Relaxed structures: RbLiTiF6

In RbLiTiF6, every Ti atom was replaced by Ge, Zr or Hf. Each began in the structure of RbLiTiF6, and the atoms and the lattice relaxed within its symmetry.

RbLiTiF6 (P312), relaxed in r2SCAN (our DFT code):
{"group": "P312", "cell": {"a": 5.218, "c": 6.059}, "sites": [["F", "6l", 0.3947, 0.0211, 0.3223], ["Li", "1d", "1/3", "2/3", 0.5], ["Rb", "1a", 0, 0, 0], ["Ti", "1f", "2/3", "1/3", 0.5]]}

RbLiTiF6 (P312), relaxed in PBEsol (our DFT code):
{"group": "P312", "cell": {"a": 5.252, "c": 6.002}, "sites": [["F", "6l", 0.3968, 0.0232, 0.3206], ["Li", "1d", "1/3", "2/3", 0.5], ["Rb", "1a", 0, 0, 0], ["Ti", "1f", "2/3", "1/3", 0.5]]}

RbLiTiF6 (P312), relaxed in PBEsol+U (Quantum ESPRESSO):
{"group": "P312", "cell": {"a": 5.262, "c": 6.007}, "sites": [["F", "6l", 0.3946, 0.0224, 0.3207], ["Li", "1d", "1/3", "2/3", 0.5], ["Rb", "1a", 0, 0, 0], ["Ti", "1f", "2/3", "1/3", 0.5]]}

RbLiTiF6 (P312), relaxed in SCAN+rVV10 (VASP):
{"group": "P312", "cell": {"a": 5.161, "c": 5.99}, "sites": [["F", "6l", 0.3918, 0.0172, 0.3202], ["Li", "1d", "1/3", "2/3", 0.5], ["Rb", "1a", 0, 0, 0], ["Ti", "1f", "2/3", "1/3", 0.5]]}

RbLiTiF6 (P312), relaxed in LAK (VASP):
{"group": "P312", "cell": {"a": 5.202, "c": 5.997}, "sites": [["F", "6l", 0.3913, 0.0167, 0.3194], ["Li", "1d", "1/3", "2/3", 0.5], ["Rb", "1a", 0, 0, 0], ["Ti", "1f", "2/3", "1/3", 0.5]]}

RbLiGeF6 (P312), relaxed in PBEsol+U (Quantum ESPRESSO):
{"group": "P312", "cell": {"a": 5.183, "c": 6.014}, "sites": [["F", "6l", 0.3936, 0.0328, 0.3268], ["Ge", "1f", "2/3", "1/3", 0.5], ["Li", "1d", "1/3", "2/3", 0.5], ["Rb", "1a", 0, 0, 0]]}

RbLiGeF6 (P312), relaxed in SCAN+rVV10 (VASP):
{"group": "P312", "cell": {"a": 5.069, "c": 6.028}, "sites": [["F", "6l", 0.389, 0.0279, 0.328], ["Ge", "1f", "2/3", "1/3", 0.5], ["Li", "1d", "1/3", "2/3", 0.5], ["Rb", "1a", 0, 0, 0]]}

RbLiGeF6 (P312), relaxed in LAK (VASP):
{"group": "P312", "cell": {"a": 5.116, "c": 6.023}, "sites": [["F", "6l", 0.3895, 0.0272, 0.3265], ["Ge", "1f", "2/3", "1/3", 0.5], ["Li", "1d", "1/3", "2/3", 0.5], ["Rb", "1a", 0, 0, 0]]}

RbLiZrF6 (P312), relaxed in PBEsol (our DFT code):
{"group": "P312", "cell": {"a": 5.437, "c": 6.045}, "sites": [["F", "6l", 0.3877, 0.0064, 0.3126], ["Li", "1d", "1/3", "2/3", 0.5], ["Rb", "1a", 0, 0, 0], ["Zr", "1f", "2/3", "1/3", 0.5]]}

RbLiZrF6 (P312), relaxed in PBEsol+U (Quantum ESPRESSO):
{"group": "P312", "cell": {"a": 5.436, "c": 6.04}, "sites": [["F", "6l", 0.3874, 0.0064, 0.3127], ["Li", "1d", "1/3", "2/3", 0.5], ["Rb", "1a", 0, 0, 0], ["Zr", "1f", "2/3", "1/3", 0.5]]}

RbLiZrF6 (P312), relaxed in SCAN+rVV10 (VASP):
{"group": "P312", "cell": {"a": 5.353, "c": 6.008}, "sites": [["F", "6l", 0.3831, 0.0001, 0.3117], ["Li", "1d", "1/3", "2/3", 0.5], ["Rb", "1a", 0, 0, 0], ["Zr", "1f", "2/3", "1/3", 0.5]]}

RbLiZrF6 (P312), relaxed in LAK (VASP):
{"group": "P312", "cell": {"a": 5.391, "c": 6.01}, "sites": [["F", "6l", 0.0003, 0.3827, 0.311], ["Li", "1d", "1/3", "2/3", 0.5], ["Rb", "1a", 0, 0, 0], ["Zr", "1f", "2/3", "1/3", 0.5]]}

RbLiHfF6 (P312), relaxed in PBEsol (our DFT code):
{"group": "P312", "cell": {"a": 5.424, "c": 6.048}, "sites": [["F", "6l", 0.3878, 0.0077, 0.3132], ["Hf", "1f", "2/3", "1/3", 0.5], ["Li", "1d", "1/3", "2/3", 0.5], ["Rb", "1a", 0, 0, 0]]}

RbLiHfF6 (P312), relaxed in PBEsol+U (Quantum ESPRESSO):
{"group": "P312", "cell": {"a": 5.421, "c": 6.053}, "sites": [["F", "6l", 0.3871, 0.0083, 0.314], ["Hf", "1f", "2/3", "1/3", 0.5], ["Li", "1d", "1/3", "2/3", 0.5], ["Rb", "1a", 0, 0, 0]]}

RbLiHfF6 (P312), relaxed in SCAN+rVV10 (VASP):
{"group": "P312", "cell": {"a": 5.316, "c": 6.007}, "sites": [["F", "6l", 0.385, 0.0039, 0.3135], ["Hf", "1f", "2/3", "1/3", 0.5], ["Li", "1d", "1/3", "2/3", 0.5], ["Rb", "1a", 0, 0, 0]]}

RbLiHfF6 (P312), relaxed in LAK (VASP):
{"group": "P312", "cell": {"a": 5.353, "c": 6.019}, "sites": [["F", "6l", 0.3833, 0.0034, 0.3131], ["Hf", "1f", "2/3", "1/3", 0.5], ["Li", "1d", "1/3", "2/3", 0.5], ["Rb", "1a", 0, 0, 0]]}

RbLiZrF6 (P312), held on the lattice of RbLiTiF6, relaxed in r2SCAN (our DFT code):
{"group": "P312", "cell": {"a": 5.218, "c": 6.059}, "sites": [["F", "6l", 0.0041, 0.3801, 0.3122], ["Li", "1d", "1/3", "2/3", 0.5], ["Rb", "1a", 0, 0, 0], ["Zr", "1f", "2/3", "1/3", 0.5]]}

RbLiZrF6 (P312), held on the lattice of RbLiTiF6, relaxed in PBEsol (our DFT code):
{"group": "P312", "cell": {"a": 5.252, "c": 6.002}, "sites": [["F", "6l", 0.0014, 0.3807, 0.3102], ["Li", "1d", "1/3", "2/3", 0.5], ["Rb", "1a", 0, 0, 0], ["Zr", "1f", "2/3", "1/3", 0.5]]}

RbLiZrF6 (P312), held on the lattice of RbLiTiF6, relaxed in PBEsol+U (Quantum ESPRESSO):
{"group": "P312", "cell": {"a": 5.262, "c": 6.007}, "sites": [["F", "6l", 0.001, 0.3803, 0.3107], ["Li", "1d", "1/3", "2/3", 0.5], ["Rb", "1a", 0, 0, 0], ["Zr", "1f", "2/3", "1/3", 0.5]]}

RbLiZrF6 (P312), held on the lattice of RbLiTiF6, relaxed in SCAN+rVV10 (VASP):
{"group": "P312", "cell": {"a": 5.161, "c": 5.99}, "sites": [["F", "6l", 0.0076, 0.3808, 0.3102], ["Li", "1d", "1/3", "2/3", 0.5], ["Rb", "1a", 0, 0, 0], ["Zr", "1f", "2/3", "1/3", 0.5]]}

RbLiZrF6 (P312), held on the lattice of RbLiTiF6, relaxed in LAK (VASP):
{"group": "P312", "cell": {"a": 5.203, "c": 5.994}, "sites": [["F", "6l", 0.008, 0.3815, 0.3094], ["Li", "1d", "1/3", "2/3", 0.5], ["Rb", "1a", 0, 0, 0], ["Zr", "1f", "2/3", "1/3", 0.5]]}

RbLiZrF6 (P312), held on the lattice of RbLiTiF6, relaxed in HSE06 (VASP):
{"group": "P312", "cell": {"a": 5.273, "c": 6.056}, "sites": [["F", "6l", 0.0008, 0.3807, 0.3125], ["Li", "1d", "1/3", "2/3", 0.5], ["Rb", "1a", 0, 0, 0], ["Zr", "1f", "2/3", "1/3", 0.5]]}
